Relaxed structures: AgCuZn2

In AgCuZn2, every Zn atom was replaced by Mg, Cd or Au. Each began in the structure of AgCuZn2, and the atoms and the lattice relaxed within its symmetry.

AgCuAu2 (P4/mmm), held on the lattice of AgCuZn2, relaxed in PBE (VASP):
{"group": "P4/mmm", "cell": {"a": 3.017, "c": 6.418}, "sites": [["Ag", "1a", 0, 0, 0], ["Au", "2h", 0.5, 0.5, 0.2723], ["Cu", "1b", 0, 0, 0.5]]}
